Relaxed structures: RuV2WO10

In RuV2WO10, a fraction x of the Ru atoms was replaced by Ti. Every composition used one cell of 28 atoms with 2 of these sites, and the atoms and the lattice relaxed.

RuV2WO10 (Pmn21), relaxed in r2SCAN+rVV10:
{"group": "Pmn2_1", "cell": {"a": 5.466, "b": 11.59, "c": 6.75}, "sites": [["O", "2a", 0, 0.1732, 0.1979], ["O", "2a", 0, 0.4419, 0.5158], ["O", "2a", 0, 0.6578, 0.2886], ["O", "2a", 0, 0.9452, 0.0153], ["O", "4b", 0.2295, 0.3796, 0.1766], ["O", "4b", 0.2379, 0.8616, 0.3362], ["O", "4b", 0.2428, 0.7477, 0.9938], ["Ru", "2a", 0, 0.5999, 0.5299], ["V", "2a", 0, 0.3256, 0.3463], ["V", "2a", 0, 0.7935, 0.1226], ["W", "2a", 0, 0.098, 0.9705]]}

TiRuV4W2O20 (Pm), relaxed in r2SCAN+rVV10:
{"group": "Pm", "cell": {"a": 6.688, "b": 5.448, "c": 11.536, "beta": 93.08}, "sites": [["O", "1a", 0.2276, 0, 0.8495], ["O", "1a", 0.3388, 0, 0.3114], ["O", "1a", 0.4701, 0, 0.5602], ["O", "1a", 0.9759, 0, 0.0527], ["O", "1b", 0.0405, 0.5, 0.4506], ["O", "1b", 0.5629, 0.5, 0.9478], ["O", "1b", 0.6716, 0.5, 0.1933], ["O", "1b", 0.7471, 0.5, 0.6365], ["O", "2c", 0.0061, 0.2449, 0.2534], ["O", "2c", 0.144, 0.2262, 0.6401], ["O", "2c", 0.315, 0.2407, 0.1097], ["O", "2c", 0.4884, 0.2588, 0.7501], ["O", "2c", 0.7085, 0.2652, 0.3936], ["O", "2c", 0.8597, 0.2639, 0.8389], ["Ru", "1b", 0.9989, 0.5, 0.6089], ["Ti", "1a", 0.5486, 0, 0.4119], ["V", "1a", 0.1267, 0, 0.2049], ["V", "1a", 0.3223, 0, 0.6816], ["V", "1b", 0.6248, 0.5, 0.7933], ["V", "1b", 0.8551, 0.5, 0.3366], ["W", "1a", 0.9812, 0, 0.8979], ["W", "1b", 0.4645, 0.5, 0.0909]]}

TiV2WO10 (Pmn21), relaxed in PBE:
{"group": "Pmn2_1", "cell": {"a": 5.52, "b": 11.839, "c": 6.881}, "sites": [["O", "2a", 0, 0.1713, 0.2058], ["O", "2a", 0, 0.4412, 0.4822], ["O", "2a", 0, 0.6695, 0.3054], ["O", "2a", 0, 0.9435, 0.0259], ["O", "4b", 0.2321, 0.3681, 0.1698], ["O", "4b", 0.2413, 0.7478, 0.9995], ["O", "4b", 0.242, 0.8681, 0.3433], ["Ti", "2a", 0, 0.5957, 0.5245], ["V", "2a", 0, 0.3233, 0.3257], ["V", "2a", 0, 0.7911, 0.1261], ["W", "2a", 0, 0.0938, 0.9792]]}

TiV2WO10 (Pmn21), relaxed in r2SCAN+rVV10:
{"group": "Pmn2_1", "cell": {"a": 5.44, "b": 11.701, "c": 6.758}, "sites": [["O", "2a", 0, 0.1677, 0.2083], ["O", "2a", 0, 0.439, 0.4905], ["O", "2a", 0, 0.6662, 0.2989], ["O", "2a", 0, 0.9433, 0.0197], ["O", "4b", 0.2316, 0.3665, 0.1698], ["O", "4b", 0.2386, 0.8662, 0.341], ["O", "4b", 0.2441, 0.7494, 0.9984], ["Ti", "2a", 0, 0.5952, 0.5259], ["V", "2a", 0, 0.3216, 0.3324], ["V", "2a", 0, 0.7908, 0.1289], ["W", "2a", 0, 0.0942, 0.9768]]}
